Computed properties of GeIn3SbSe7 (P3m1)

This crystal was modelled from GeBi3SbTe7 (P3m1; itself made from GeBi4Te7 by substitution) by replacing Te by Se, then replacing Bi by In.

Our DFT code relaxed the cell in rVV10, with our DFT code's soft PAW datasets, plane waves to 420 eV, Gaussian smearing of 0.1 eV. That geometry also served for the hybrid PBE0@PBE (GPAW) and r2SCAN (VASP).

Computing times, on virtual CPUs of a shared Intel Xeon (Granite Rapids) server
Method | k-points | One run
rVV10 (our DFT code) | 8×8×1 | 1.9 min on 1 CPU
r2SCAN (VASP) | 8×8×1 | not given
PBE0@PBE (GPAW) | 5×5×1 | not given
One run is the wall time to compute the 12-atom cell from scratch, at fixed geometry with those k-points, plus any analysis of its bands, orbitals and charges, which differs between methods.

The PBE0@PBE k-mesh misses a band edge, which was reached by a step of 0.29 eV along the rVV10 bands. The geometry comes from the rVV10 functional, which tends to make lattice constants too large, by up to about 3%.

Trigonal, P3m1 (No. 156), with a = 4.077 Å, c = 22.062 Å
Ge 1a (0, 0, 0.0007)
Sb 1b (1/3, 2/3, 0.5837)
Se 1c (2/3, 1/3, 0.9263), 1a (0, 0, 0.4953), 1a (0, 0, 0.7794), 1a (0, 0, 0.2214), 1b (1/3, 2/3, 0.0738), 1b (1/3, 2/3, 0.3506), 1c (2/3, 1/3, 0.6548)
In 1b (1/3, 2/3, 0.8411), 1c (2/3, 1/3, 0.4122), 1c (2/3, 1/3, 0.1607)

In has 6 Se at 2.71 to 3.03 Å; Ge has 6 Se at 2.85 to 2.87 Å; Sb has 6 Se at 2.83 to 3.06 Å.

Property | Method and value
Band gap (eV) | rVV10 gives 0.12, PBE0@PBE gives 1.05, r2SCAN gives 0.30
Formation energy (eV/atom) | rVV10 gives −0.387
Volume per atom (Å³) | rVV10 gives 26.46
Harmonic-mean electron mass (m_e) | r2SCAN gives 0.323
Highest TO phonon at Γ (cm⁻¹) | rVV10 gives 193

At 0 K, rVV10 finds it unstable, with imaginary vibration at the zone centre (down to 72i cm⁻¹).